Relaxed structures: Al2PAs

In Al2PAs, every Al atom was replaced by Ga or In. Each began in the structure of Al2PAs, and the atoms and the lattice relaxed within its symmetry.

Al2PAs (P-4m2), relaxed in PBEsol (VASP):
{"group": "P-4m2", "cell": {"a": 3.943, "c": 11.141}, "sites": [["Al", "1b", 0.5, 0.5, 0], ["Al", "1c", 0.5, 0.5, 0.5], ["Al", "2e", 0, 0, 0.2592], ["As", "2g", 0, 0.5, 0.1296], ["P", "2g", 0, 0.5, 0.6203]]}

Ga2PAs (P-4m2), relaxed in PBEsol (VASP):
{"group": "P-4m2", "cell": {"a": 3.924, "c": 11.087}, "sites": [["As", "2g", 0, 0.5, 0.1296], ["Ga", "1b", 0.5, 0.5, 0], ["Ga", "1c", 0.5, 0.5, 0.5], ["Ga", "2e", 0, 0, 0.2593], ["P", "2g", 0, 0.5, 0.6204]]}

Ga2PAs (P-4m2), relaxed in PBE (GPAW):
{"group": "P-4m2", "cell": {"a": 3.999, "c": 11.303}, "sites": [["As", "2g", 0, 0.5, 0.1294], ["Ga", "1b", 0.5, 0.5, 0], ["Ga", "1c", 0.5, 0.5, 0.5], ["Ga", "2e", 0, 0, 0.2588], ["P", "2g", 0, 0.5, 0.6206]]}

In2PAs (P-4m2), relaxed in PBEsol (VASP):
{"group": "P-4m2", "cell": {"a": 4.234, "c": 11.947}, "sites": [["As", "2g", 0, 0.5, 0.1294], ["In", "1b", 0.5, 0.5, 0], ["In", "1c", 0.5, 0.5, 0.5], ["In", "2e", 0, 0, 0.2588], ["P", "2g", 0, 0.5, 0.6206]]}

Ga2PAs (P-4m2), held on the lattice of Al2PAs, relaxed in PBEsol (VASP):
{"group": "P-4m2", "cell": {"a": 3.944, "c": 11.141}, "sites": [["As", "2g", 0, 0.5, 0.1296], ["Ga", "1b", 0.5, 0.5, 0], ["Ga", "1c", 0.5, 0.5, 0.5], ["Ga", "2e", 0, 0, 0.2593], ["P", "2g", 0, 0.5, 0.6204]]}
